Relaxed structures: CsBiSTe

One point defect at a time was put into CsBiSTe: S vacancy; Te vacancy; Cs vacancy. The perfect cell has 28 atoms. Its lattice was held, and the atoms relaxed.

CsBiSTe (R3m), relaxed in r2SCAN (our DFT code):
{"group": "R3m", "cell": {"a": 4.399, "c": 25.63}, "sites": [["Bi", "3a", 0, 0, 0.482], ["Cs", "3a", 0, 0, 0.0001], ["S", "3a", 0, 0, 0.7584], ["Te", "3a", 0, 0, 0.2195]]}

CsBiSTe (R3m), relaxed in vdW-DF2 (VASP):
{"group": "R3m", "cell": {"a": 4.568, "c": 25.979}, "sites": [["Bi", "3a", 0, 0, 0.5181], ["Cs", "3a", 0, 0, 0.9993], ["S", "3a", 0, 0, 0.2431], ["Te", "3a", 0, 0, 0.7794]]}

CsBiSTe (R3m), relaxed in r2SCAN+D3(BJ) (our DFT code):
{"group": "R3m", "cell": {"a": 4.364, "c": 25.498}, "sites": [["Bi", "3a", 0, 0, 0.518], ["Cs", "3a", 0, 0, 0.0002], ["S", "3a", 0, 0, 0.242], ["Te", "3a", 0, 0, 0.7798]]}

A neutral S vacancy in CsBiSTe (R3m), 28-atom cell, relaxed in r2SCAN (our DFT code):
{"group": "R3", "cell": {"a": 11.638, "c": 25.63}, "sites": [["Bi", "3a", 0, 0, 0.5178], ["Bi", "9b", 0.0488, 0.8175, 0.1837], ["Bi", "9b", 0.1457, 0.4291, 0.519], ["Cs", "3a", 0, 0, 0.9994], ["Cs", "9b", 0.0473, 0.8107, 0.6661], ["Cs", "9b", 0.1447, 0.4262, 0.9995], ["S", "9b", 0.0451, 0.8084, 0.9082], ["S", "9b", 0.1399, 0.4253, 0.2418], ["Te", "3a", 0, 0, 0.78], ["Te", "9b", 0.0513, 0.8142, 0.4476], ["Te", "9b", 0.145, 0.4307, 0.7808]]}

A neutral S vacancy in CsBiSTe (R3m), 28-atom cell, relaxed in PBEsol (our DFT code):
{"group": "R3", "cell": {"a": 11.492, "c": 25.211}, "sites": [["Bi", "3a", 0, 0, 0.4817], ["Bi", "9b", 0.0478, 0.2379, 0.1479], ["Bi", "9b", 0.1487, 0.7141, 0.4824], ["Cs", "3a", 0, 0, 0.0014], ["Cs", "9b", 0.0506, 0.2393, 0.6668], ["Cs", "9b", 0.1445, 0.7148, 0.0005], ["S", "9b", 0.0496, 0.2418, 0.4241], ["S", "9b", 0.1408, 0.7132, 0.7578], ["Te", "3a", 0, 0, 0.2205], ["Te", "9b", 0.0472, 0.2362, 0.8872], ["Te", "9b", 0.1468, 0.7177, 0.2197]]}

A neutral S vacancy in CsBiSTe (R3m), 28-atom cell, relaxed in vdW-DF2 (VASP):
{"group": "R3", "cell": {"a": 12.086, "c": 25.979}, "sites": [["Bi", "3a", 0, 0, 0.5181], ["Bi", "9b", 0.0495, 0.816, 0.1835], ["Bi", "9b", 0.1457, 0.4295, 0.5193], ["Cs", "3a", 0, 0, 0.9992], ["Cs", "9b", 0.0478, 0.8109, 0.6658], ["Cs", "9b", 0.1452, 0.4265, 0.9986], ["S", "9b", 0.0449, 0.8087, 0.9098], ["S", "9b", 0.1406, 0.4256, 0.2435], ["Te", "3a", 0, 0, 0.7794], ["Te", "9b", 0.0526, 0.8153, 0.4463], ["Te", "9b", 0.1446, 0.4304, 0.7799]]}

A neutral S vacancy in CsBiSTe (R3m), 28-atom cell, relaxed in r2SCAN+D3(BJ) (our DFT code):
{"group": "R3", "cell": {"a": 11.546, "c": 25.498}, "sites": [["Bi", "3a", 0, 0, 0.4823], ["Bi", "9b", 0.0497, 0.2379, 0.1477], ["Bi", "9b", 0.1515, 0.7145, 0.4827], ["Cs", "3a", 0, 0, 0.0005], ["Cs", "9b", 0.0509, 0.2376, 0.6672], ["Cs", "9b", 0.1445, 0.7145, 0.0002], ["S", "9b", 0.0487, 0.242, 0.4244], ["S", "9b", 0.1415, 0.7126, 0.7581], ["Te", "3a", 0, 0, 0.2204], ["Te", "9b", 0.0473, 0.2365, 0.8867], ["Te", "9b", 0.1467, 0.7174, 0.2195]]}

A neutral Te vacancy in CsBiSTe (R3m), 28-atom cell, relaxed in r2SCAN (our DFT code):
27
Lattice="2.1993 -6.3489 8.5432 -4.3986 -5.0791 -8.5432 6.5979 -1.2698 -8.5432" pbc="T T T"
S 2.203 -6.504 -10.858
Cs 4.183 -4.907 -8.597
Cs -0.04 -5.169 -8.503
Cs 2.276 -8.895 -8.412
Te 6.541 -3.8 -5.722
Te -2.282 -3.663 -5.671
Te 0.098 -7.677 -5.559
Te 2.253 -11.411 -5.539
Te 2.192 -3.956 -5.548
Bi -0.081 -10.343 -3.98
Bi 2.481 -6.766 -3.884
Bi 4.308 -9.619 -3.803
Bi -2.327 -6.103 -3.813
Bi 0.04 -2.674 -3.837
Bi 4.46 -2.591 -3.806
Bi 6.634 -6.205 -3.634
S -2.372 -8.934 -2.356
S 2.184 -1.354 -2.375
S 6.497 -8.711 -2.33
S 4.552 -5.097 -2.257
S -0.299 -4.949 -2.286
S 2.302 -8.876 -2.171
Cs -0.06 -7.572 -0.151
Cs 2.188 -3.878 -0.053
Cs 0.007 -0.048 -0.024
Cs 4.465 -7.59 0.202
Te 2.164 -6.388 2.868

A neutral Te vacancy in CsBiSTe (R3m), 28-atom cell, relaxed in PBEsol (our DFT code):
27
Lattice="2.1717 -6.2693 8.4037 -4.3435 -5.0154 -8.4037 6.5152 -1.2539 -8.4037" pbc="T T T"
S 2.166 -6.329 -10.69
Cs 4.202 -4.912 -8.451
Cs -0.036 -5.071 -8.356
Cs 2.184 -8.77 -8.343
Te 6.473 -3.762 -5.619
Te -2.262 -3.616 -5.568
Te 2.219 -11.248 -5.49
Te 0.068 -7.543 -5.504
Te 2.177 -3.901 -5.482
Bi -0.062 -10.132 -3.849
Bi 2.459 -6.602 -3.801
Bi -2.251 -6.093 -3.758
Bi 4.26 -9.595 -3.74
Bi 0.025 -2.606 -3.741
Bi 4.389 -2.518 -3.736
Bi 6.522 -6.194 -3.621
S -2.328 -8.808 -2.332
S 6.473 -8.667 -2.258
S -0.192 -4.952 -2.256
S 2.165 -1.301 -2.308
S 2.186 -8.79 -2.153
S 4.434 -5.057 -2.22
Cs -0.069 -7.485 -0.107
Cs 2.159 -3.812 -0.034
Cs 0.011 -0.025 -0.007
Cs 4.377 -7.539 0.165
Te 2.137 -6.304 2.826

A neutral Te vacancy in CsBiSTe (R3m), 28-atom cell, relaxed in vdW-DF2 (VASP):
27
Lattice="2.2841 -6.5935 8.6598 -4.5681 -5.2748 -8.6598 6.8522 -1.3187 -8.6598" pbc="T T T"
S 2.294 -6.757 -10.966
Cs -0.045 -5.346 -8.663
Cs 4.366 -5.112 -8.714
Cs 2.389 -9.223 -8.513
Te 6.802 -3.98 -5.812
Te -2.376 -3.801 -5.781
Te 0.081 -7.966 -5.674
Te 2.283 -4.104 -5.654
Te 2.341 -11.857 -5.647
Bi -0.098 -10.757 -4.06
Bi 2.55 -7.033 -3.972
Bi 4.464 -9.974 -3.86
Bi -2.418 -6.312 -3.854
Bi 0.054 -2.784 -3.895
Bi 4.65 -2.699 -3.857
Bi 6.914 -6.436 -3.621
S 2.258 -1.396 -2.379
S -2.435 -9.296 -2.318
S 6.727 -9.058 -2.327
S -0.296 -5.137 -2.29
S 2.379 -9.199 -2.181
S 4.742 -5.285 -2.244
Cs -0.068 -7.86 -0.166
Cs 2.281 -4.028 -0.084
Cs 0.003 -0.077 -0.027
Cs 4.615 -7.876 0.192
Te 2.215 -6.635 2.872

A neutral Te vacancy in CsBiSTe (R3m), 28-atom cell, relaxed in r2SCAN+D3(BJ) (our DFT code):
27
Lattice="2.1819 -6.2987 8.4992 -4.3639 -5.039 -8.4992 6.5458 -1.2597 -8.4992" pbc="T T T"
S 2.183 -6.426 -10.803
Cs -0.04 -5.114 -8.457
Cs 4.173 -4.908 -8.529
Cs 2.267 -8.809 -8.37
Te 6.496 -3.784 -5.697
Te 0.086 -7.599 -5.556
Te -2.27 -3.633 -5.646
Te 2.233 -11.315 -5.535
Te 2.175 -3.918 -5.536
Bi -0.078 -10.231 -3.943
Bi 2.463 -6.682 -3.867
Bi 4.268 -9.571 -3.793
Bi -2.292 -6.077 -3.798
Bi 0.029 -2.639 -3.805
Bi 4.422 -2.56 -3.785
Bi 6.572 -6.182 -3.631
S -2.345 -8.862 -2.351
S 2.169 -1.328 -2.354
S 6.47 -8.676 -2.305
S -0.261 -4.933 -2.274
S 2.242 -8.811 -2.171
S 4.503 -5.058 -2.237
Cs -0.074 -7.506 -0.11
Cs 2.177 -3.839 -0.041
Cs 0.009 -0.042 -0.01
Cs 4.419 -7.549 0.184
Te 2.143 -6.336 2.845

A neutral Cs vacancy in CsBiSTe (R3m), 28-atom cell, relaxed in r2SCAN (our DFT code):
{"group": "R3", "cell": {"a": 11.638, "c": 25.63}, "sites": [["Bi", "3a", 0, 0, 0.5179], ["Bi", "9b", 0.0426, 0.8034, 0.1859], ["Bi", "9b", 0.1342, 0.4282, 0.517], ["Cs", "9b", 0.0585, 0.8081, 0.6662], ["Cs", "9b", 0.14, 0.4201, 0.0007], ["S", "3a", 0, 0, 0.2433], ["S", "9b", 0.0529, 0.8055, 0.9062], ["S", "9b", 0.1477, 0.4265, 0.2418], ["Te", "3a", 0, 0, 0.7811], ["Te", "9b", 0.0502, 0.8109, 0.4473], ["Te", "9b", 0.1434, 0.429, 0.7806]]}

A neutral Cs vacancy in CsBiSTe (R3m), 28-atom cell, relaxed in PBEsol (our DFT code):
{"group": "R3", "cell": {"a": 11.492, "c": 25.211}, "sites": [["Bi", "3a", 0, 0, 0.4813], ["Bi", "9b", 0.0431, 0.2381, 0.1494], ["Bi", "9b", 0.1385, 0.7103, 0.4809], ["Cs", "9b", 0.0549, 0.2491, 0.6664], ["Cs", "9b", 0.1394, 0.7238, 0.0002], ["S", "3a", 0, 0, 0.7556], ["S", "9b", 0.0505, 0.2379, 0.4238], ["S", "9b", 0.1427, 0.7162, 0.7599], ["Te", "3a", 0, 0, 0.2209], ["Te", "9b", 0.0464, 0.2351, 0.8865], ["Te", "9b", 0.1433, 0.7151, 0.2204]]}

A neutral Cs vacancy in CsBiSTe (R3m), 28-atom cell, relaxed in vdW-DF2 (VASP):
{"group": "R3", "cell": {"a": 12.086, "c": 25.979}, "sites": [["Bi", "3a", 0, 0, 0.5187], ["Bi", "9b", 0.0407, 0.8033, 0.1878], ["Bi", "9b", 0.1299, 0.4284, 0.5174], ["Cs", "9b", 0.056, 0.8054, 0.6651], ["Cs", "9b", 0.1385, 0.4219, 0.0008], ["S", "3a", 0, 0, 0.2452], ["S", "9b", 0.0566, 0.8095, 0.9077], ["S", "9b", 0.1452, 0.4281, 0.2432], ["Te", "3a", 0, 0, 0.7779], ["Te", "9b", 0.0471, 0.8093, 0.4456], ["Te", "9b", 0.1464, 0.4305, 0.7785]]}

A neutral Cs vacancy in CsBiSTe (R3m), 28-atom cell, relaxed in r2SCAN+D3(BJ) (our DFT code):
{"group": "R3", "cell": {"a": 11.546, "c": 25.498}, "sites": [["Bi", "3a", 0, 0, 0.4818], ["Bi", "9b", 0.0418, 0.2378, 0.1497], ["Bi", "9b", 0.1375, 0.7098, 0.4811], ["Cs", "9b", 0.0544, 0.2488, 0.666], ["Cs", "9b", 0.1402, 0.725, 0], ["S", "3a", 0, 0, 0.7559], ["S", "9b", 0.052, 0.2383, 0.4243], ["S", "9b", 0.1426, 0.7167, 0.76], ["Te", "3a", 0, 0, 0.2205], ["Te", "9b", 0.0461, 0.2348, 0.8862], ["Te", "9b", 0.1433, 0.7156, 0.2202]]}
